Computed properties of TaMn2Ge (P4/mmm)

The starting structure is a calculated one from the Alexandria database (agm001215143).

The geometry is from PBEsol (our DFT code, 420 eV cutoff) under symmetry constraints. Single-point runs followed with r2SCAN-L (VASP). Values from the machine-learned potential SevenNet-0 and r2SCAN (our DFT code) follow a separate relaxation.

Computing times, on virtual CPUs of a shared Intel Xeon server
Method | k-points | One run
PBEsol (our DFT code) | 9×9×12 | 72 s on 1 CPU
r2SCAN-L (VASP) | 9×9×12 | not given
r2SCAN (our DFT code) | 9×9×12 | 69 s on 1 CPU
HSE06 (our DFT code) | 9×9×11 | 53 s on 8 CPUs
HISS (our DFT code) | 9×9×11 | 52 s on 8 CPUs
SevenNet-0 | n/a | under 1 s on 1 CPU
PBEsol+DMFT (w2dynamics) | 12×8×8 | not given
One run is the wall time to compute the 4-atom cell from scratch, at fixed geometry with those k-points, plus any analysis of its bands, orbitals and charges, which differs between methods. DMFT's k-points and times are for primitive cells, which can have fewer atoms, and one run covers its bands and all the iterations of its loop.

The formation energy's elemental references include antiferromagnetic fcc Mn. r2SCAN-L is an orbital-free form of r2SCAN, which takes the density's Laplacian in place of the kinetic energy density. The density of states is a broadened average over interpolated bands, and can be 20% or more from the value at the Fermi level itself. Bulk TaMn2Ge was computed with parallel spins. At its relaxed geometry under PBEsol, one antiparallel start ends within 15 meV per magnetic atom, so the true order is left open.

The crystal is tetragonal (P4/mmm). Its primitive cell in POSCAR format:
TaMn2Ge
1.0
4.0863 0 0
0 4.0863 0
0 0 3.0686
Mn Ge Ta
2 1 1
Direct
0 0.5 0.5
0.5 0 0.5
0.5 0.5 0
0 0 0

Method | Formation energy (eV/atom) | Bulk modulus (GPa) | Density of states within 0.4 eV of E_F (states/eV per atom) | Shear modulus (GPa)
PBEsol | −0.240 | 238 | 0.81 | 115
SevenNet-0 | −0.155 | 197 | n/a | 47
r2SCAN-L | n/a | n/a | 0.54 | n/a
r2SCAN | −0.037 | 147 | 0.46 | 74

At 0 K, PBEsol finds no imaginary vibration at the zone centre, though SevenNet-0 finds it unstable, with imaginary vibration in a supercell of 64 atoms (down to 116i cm⁻¹).